Relaxed structures: Sc2FeRh5B2

In Sc2FeRh5B2, one Sc atom in 8 was replaced by Zr or Ta. All runs used one cell of 40 atoms, in which the atoms and the lattice relaxed.

Sc2FeRh5B2 (P4/mbm), spin-polarized, relaxed in r2SCAN:
{"group": "P4/mbm", "cell": {"a": 9.27, "c": 3.047}, "sites": [["B", "4g", 0.1247, 0.3753, 0], ["Fe", "2a", 0, 0, 0], ["Rh", "2c", 0, 0.5, 0.5], ["Rh", "8j", 0.0705, 0.2158, 0.5], ["Sc", "4g", 0.1749, 0.6749, 0]]}

Zr substituting for Sc in Sc2FeRh5B2 (P4/mbm), 1 in 8, spin-polarized, relaxed in r2SCAN:
{"group": "Amm2", "cell": {"a": 6.146, "b": 13.067, "c": 13.088}, "sites": [["B", "2a", 0, 0, 0.125], ["B", "2a", 0, 0, 0.8768], ["B", "2b", 0.5, 0, 0.1247], ["B", "2b", 0.5, 0, 0.876], ["B", "4d", 0, 0.1248, 0.4993], ["B", "4e", 0.5, 0.125, 0.4996], ["Fe", "4d", 0, 0.2497, 0.2501], ["Fe", "4e", 0.5, 0.2498, 0.25], ["Rh", "4c", 0.2499, 0, 0], ["Rh", "4c", 0.2522, 0, 0.4999], ["Rh", "8f", 0.2499, 0.1068, 0.1773], ["Rh", "8f", 0.2502, 0.1768, 0.607], ["Rh", "8f", 0.2503, 0.1778, 0.3934], ["Rh", "8f", 0.2506, 0.1064, 0.8222], ["Sc", "2a", 0, 0, 0.3252], ["Sc", "2b", 0.5, 0, 0.3239], ["Sc", "2b", 0.5, 0, 0.675], ["Sc", "4d", 0, 0.1749, 0.0002], ["Sc", "4e", 0.5, 0.1745, 0.0006], ["Zr", "2a", 0, 0, 0.6747]]}

Zr substituting for Sc in Sc2FeRh5B2 (P4/mbm), 1 in 8, spin-polarized, relaxed in PBEsol:
{"group": "Amm2", "cell": {"a": 6.153, "b": 12.928, "c": 12.952}, "sites": [["B", "2a", 0, 0, 0.1252], ["B", "2a", 0, 0, 0.8766], ["B", "2b", 0.5, 0, 0.125], ["B", "2b", 0.5, 0, 0.8759], ["B", "4d", 0, 0.1249, 0.4992], ["B", "4e", 0.5, 0.1253, 0.4996], ["Fe", "4d", 0, 0.2497, 0.2502], ["Fe", "4e", 0.5, 0.2498, 0.25], ["Rh", "4c", 0.25, 0, 0], ["Rh", "4c", 0.2524, 0, 0.4999], ["Rh", "8f", 0.2498, 0.1072, 0.1775], ["Rh", "8f", 0.2502, 0.1771, 0.6073], ["Rh", "8f", 0.2504, 0.178, 0.393], ["Rh", "8f", 0.2507, 0.1068, 0.8219], ["Sc", "2a", 0, 0, 0.325], ["Sc", "2b", 0.5, 0, 0.3237], ["Sc", "2b", 0.5, 0, 0.6752], ["Sc", "4d", 0, 0.1751, 0.0002], ["Sc", "4e", 0.5, 0.1747, 0.0006], ["Zr", "2a", 0, 0, 0.675]]}

Ta substituting for Sc in Sc2FeRh5B2 (P4/mbm), 1 in 8, spin-polarized, relaxed in r2SCAN:
{"group": "Amm2", "cell": {"a": 6.176, "b": 13.017, "c": 13.008}, "sites": [["B", "2a", 0, 0, 0.1242], ["B", "2a", 0, 0, 0.8748], ["B", "2b", 0.5, 0, 0.124], ["B", "2b", 0.5, 0, 0.8755], ["B", "4d", 0, 0.1243, 0.5005], ["B", "4e", 0.5, 0.1248, 0.5008], ["Fe", "4d", 0, 0.2487, 0.2506], ["Fe", "4e", 0.5, 0.2495, 0.2504], ["Rh", "4c", 0.2488, 0, 0.5023], ["Rh", "4c", 0.2498, 0, 0.9986], ["Rh", "8f", 0.2475, 0.1754, 0.6084], ["Rh", "8f", 0.248, 0.1054, 0.819], ["Rh", "8f", 0.25, 0.1068, 0.1769], ["Rh", "8f", 0.2507, 0.1776, 0.3943], ["Sc", "2a", 0, 0, 0.3249], ["Sc", "2b", 0.5, 0, 0.3243], ["Sc", "2b", 0.5, 0, 0.6746], ["Sc", "4d", 0, 0.1751, 0], ["Sc", "4e", 0.5, 0.1746, 0.0006], ["Ta", "2a", 0, 0, 0.6756]]}

Ta substituting for Sc in Sc2FeRh5B2 (P4/mbm), 1 in 8, spin-polarized, relaxed in PBEsol:
{"group": "Amm2", "cell": {"a": 6.169, "b": 12.895, "c": 12.888}, "sites": [["B", "2a", 0, 0, 0.1245], ["B", "2a", 0, 0, 0.8747], ["B", "2b", 0.5, 0, 0.1242], ["B", "2b", 0.5, 0, 0.8754], ["B", "4d", 0, 0.1245, 0.5001], ["B", "4e", 0.5, 0.125, 0.5009], ["Fe", "4d", 0, 0.2485, 0.2508], ["Fe", "4e", 0.5, 0.2496, 0.2503], ["Rh", "4c", 0.2491, 0, 0.502], ["Rh", "4c", 0.2499, 0, 0.9988], ["Rh", "8f", 0.2473, 0.1756, 0.6088], ["Rh", "8f", 0.2482, 0.1059, 0.819], ["Rh", "8f", 0.2501, 0.1072, 0.1771], ["Rh", "8f", 0.251, 0.1779, 0.3938], ["Sc", "2a", 0, 0, 0.3247], ["Sc", "2b", 0.5, 0, 0.3242], ["Sc", "2b", 0.5, 0, 0.6748], ["Sc", "4d", 0, 0.1752, 0.9999], ["Sc", "4e", 0.5, 0.1748, 0.0007], ["Ta", "2a", 0, 0, 0.6758]]}
